Relaxed structures: In4GaAl2P7

In In4GaAl2P7, every P atom was replaced by As or Sb. Each began in the structure of In4GaAl2P7, and the atoms and the lattice relaxed within its symmetry.

In4GaAl2As7 (R3m), held on the lattice of In4GaAl2P7, relaxed in PBE (VASP):
{"group": "R3m", "cell": {"a": 4.074, "c": 70.043}, "sites": [["Al", "3a", 0, 0, 0.4271], ["Al", "3a", 0, 0, 0.7162], ["As", "3a", 0, 0, 0.1036], ["As", "3a", 0, 0, 0.2484], ["As", "3a", 0, 0, 0.3928], ["As", "3a", 0, 0, 0.5374], ["As", "3a", 0, 0, 0.6822], ["As", "3a", 0, 0, 0.8207], ["As", "3a", 0, 0, 0.9654], ["Ga", "3a", 0, 0, 0.5716], ["In", "3a", 0, 0, 0.0019], ["In", "3a", 0, 0, 0.1404], ["In", "3a", 0, 0, 0.2851], ["In", "3a", 0, 0, 0.8572]]}
